Relaxed structures: HfZrSn2Se8

Biaxial strain was applied to a sheet of HfZrSn2Se8 in its plane. Positive strain is tensile. Only the atoms relaxed in the strained cells.

A sheet of HfZrSn2Se8, -1.5% biaxial strain in its plane, relaxed in PBEsol (Quantum ESPRESSO):
12
Lattice="13.116 0 0 0 3.6507 0 0 0 16.2658" pbc="T T F"
Se 2.144 0 6.507
Se 8.69 0 6.535
Se 5.522 1.825 6.515
Se 12.048 1.825 6.511
Zr 0 0 8.133
Hf 6.558 0 8.133
Sn 3.284 1.825 8.115
Sn 9.832 1.825 8.15
Se 4.426 0 9.731
Se 10.972 0 9.759
Se 1.068 1.825 9.755
Se 7.594 1.825 9.751

A sheet of HfZrSn2Se8, +1.5% biaxial strain in its plane, relaxed in PBEsol (Quantum ESPRESSO):
12
Lattice="13.5155 0 0 0 3.7618 0 0 0 16.2658" pbc="T T F"
Se 2.223 0 6.56
Se 8.962 0 6.583
Se 5.701 1.881 6.562
Se 12.423 1.881 6.563
Zr 0 0 8.133
Hf 6.758 0 8.133
Sn 3.391 1.881 8.115
Sn 10.125 1.881 8.151
Se 4.554 0 9.683
Se 11.292 0 9.706
Se 1.092 1.881 9.703
Se 7.814 1.881 9.704

A sheet of HfZrSn2Se8, +3% biaxial strain in its plane, relaxed in PBEsol (Quantum ESPRESSO):
12
Lattice="13.7152 0 0 0 3.8174 0 0 0 16.2658" pbc="T T F"
Se 2.268 0 6.587
Se 9.101 0 6.607
Se 5.792 1.909 6.588
Se 12.612 1.909 6.593
Zr 0 0 8.133
Hf 6.858 0 8.133
Sn 3.446 1.909 8.114
Sn 10.269 1.909 8.152
Se 4.614 0 9.659
Se 11.447 0 9.678
Se 1.103 1.909 9.673
Se 7.923 1.909 9.678
